Crystal record: TaNbZn6 (P4/mmm)

TaNbZn6 was built from HfNbZn6 (P4/mmm) by replacing Hf by Ta.

The geometry is from r2SCAN (our DFT code, 500 eV cutoff) under symmetry constraints. Values from the hybrid HSE06 (our DFT code), PBEsol (our DFT code) and the machine-learned potential SevenNet-l3i5 follow a separate relaxation.

Computing times, on virtual CPUs of a shared AMD EPYC server
Method | k-points | One run
r2SCAN (our DFT code) | 9×9×5 | 49 s on 1 CPU
r2SCAN (VASP) | 9×9×5 | not given
PBEsol (our DFT code) | 9×9×5 | 30 s on 1 CPU
r2SCAN+rVV10 (our DFT code) | 9×9×5 | 25 s on 1 CPU
r2SCAN-L (VASP) | 9×9×5 | not given
HSE12s (our DFT code) | 7×7×4 | 37 s on 4 CPUs
HSE06 (our DFT code) | 7×7×4 | 47 s on 4 CPUs
SevenNet-l3i5 | n/a | under 1 s on 1 CPU
PBEsol+DMFT (w2dynamics) | 10×10×6 | not given
One run is the wall time to compute the 8-atom cell from scratch, at fixed geometry with those k-points, plus any analysis of its bands, orbitals and charges, which differs between methods. DMFT's k-points and times are for primitive cells, which can have fewer atoms, and one run covers its bands and all the iterations of its loop.

HSE06 tends to make a metal's bands too wide and its moments too large, so a GGA is often nearer to measurement. The density of states is a broadened average over interpolated bands, and can be 20% or more from the value at the Fermi level itself.

The crystal is tetragonal (P4/mmm). Its primitive cell in extended XYZ format, in Å:
8
Lattice="3.8946 0 0 0 3.8946 0 0 0 7.784" pbc="T T T"
Zn 1.947 1.947 0
Zn 1.947 1.947 3.892
Zn 0 1.947 1.944
Zn 0 1.947 5.84
Zn 1.947 0 1.944
Zn 1.947 0 5.84
Nb 0 0 3.892
Ta 0 0 0

Formation energy (eV/atom): r2SCAN gives −0.149, HSE06 gives −0.122, PBEsol gives −0.131, SevenNet-l3i5 gives −0.124
Volume per atom (Å³): r2SCAN gives 14.76, HSE06 gives 15.08, PBEsol gives 14.51, SevenNet-l3i5 gives 15.29
Bulk modulus (GPa): PBEsol gives 144, SevenNet-l3i5 gives 134
Density of states at E_F (states/eV per atom): r2SCAN gives 0.32, HSE06 gives 0.28, PBEsol gives 0.33
Shear modulus (GPa): PBEsol gives 84, SevenNet-l3i5 gives 43
Debye temperature from elasticity (K): PBEsol gives 402, SevenNet-l3i5 gives 293
Highest phonon at Γ (cm⁻¹): HSE06 gives 243, PBEsol gives 248, SevenNet-l3i5 gives 224

It has no band gap in r2SCAN, and the states at the Fermi level are mainly Nb d, Ta d and Zn p. It has none in HSE12s or HSE06 either. Dynamical mean-field theory (PBEsol+DMFT in w2dynamics; U = 3 eV and J = 0.48 eV on Nb d) describes the paramagnet at 600 K. Such results depend on U and J. The paramagnet is a Fermi liquid. It has a mass enhancement of 1.1 and no large unscreened d moment.

At 0 K, PBEsol finds no imaginary vibration at the zone centre.